Relaxed structures: BaSr3F8

The amount of Sc in BaSr3F8 was varied, by putting it in place of one Sr atom (site 1 of 2) in cells of 36 and 24 atoms. In each cell the atoms and the lattice relaxed.

Sc substituting for Sr (site 1 of 2) in BaSr3F8 (C2/m), 11.1% Sc, spin-polarized, relaxed in PBEsol (GPAW):
{"group": "P-1", "cell": {"a": 8.216, "b": 9.208, "c": 9.216, "alpha": 96.08, "beta": 103.09, "gamma": 116.31}, "sites": [["Ba", "1a", 0, 0, 0], ["Ba", "2i", 0.0087, 0.6728, 0.672], ["F", "2i", 0.0627, 0.548, 0.1612], ["F", "2i", 0.0638, 0.2126, 0.8265], ["F", "2i", 0.0671, 0.8839, 0.4965], ["F", "2i", 0.2001, 0.6324, 0.4979], ["F", "2i", 0.2028, 0.3015, 0.1664], ["F", "2i", 0.2315, 0.9786, 0.8467], ["F", "2i", 0.3209, 0.3746, 0.5047], ["F", "2i", 0.3371, 0.0416, 0.1643], ["F", "2i", 0.3421, 0.7305, 0.8522], ["F", "2i", 0.4347, 0.4591, 0.8328], ["F", "2i", 0.4364, 0.1246, 0.4983], ["F", "2i", 0.4399, 0.7971, 0.1632], ["Sc", "1d", 0.5, 0, 0], ["Sr", "2i", 0.2556, 0.1701, 0.667], ["Sr", "2i", 0.2559, 0.8371, 0.3296], ["Sr", "2i", 0.2565, 0.5077, 0.001], ["Sr", "2i", 0.4993, 0.6678, 0.667]]}

Sc substituting for Sr (site 1 of 2) in BaSr3F8 (C2/m), 16.7% Sc, spin-polarized, relaxed in PBEsol (GPAW):
24
Lattice="-6.8245 2.046 -0.0248 0.0008 8.1868 0.0022 1.2141 -4.0952 -6.9703" pbc="T T T"
F -3.05 -2.032 -6.532
F -3.047 2.026 -6.528
F -4.937 4.095 -5.575
F -4.985 -0.009 -5.405
Sr -2.464 -0.023 -5.188
Sr -2.453 4.114 -5.195
F -0.025 -0.114 -4.613
F -0.028 4.2 -4.619
F -1.856 2.045 -3.95
F -1.799 6.138 -3.9
Sc 0.607 -2.048 -3.485
Sr 0.607 2.046 -3.484
F -3.811 0 -3.093
F -3.754 4.093 -3.042
F -5.581 1.938 -2.374
F -5.585 6.251 -2.38
Sr -3.156 2.024 -1.798
Sr -3.145 6.16 -1.804
F -0.624 6.146 -1.588
F -0.673 2.043 -1.418
F -2.562 4.111 -0.465
F -2.56 8.169 -0.461
Ba 0 0 0
Ba 0 4.093 0.001
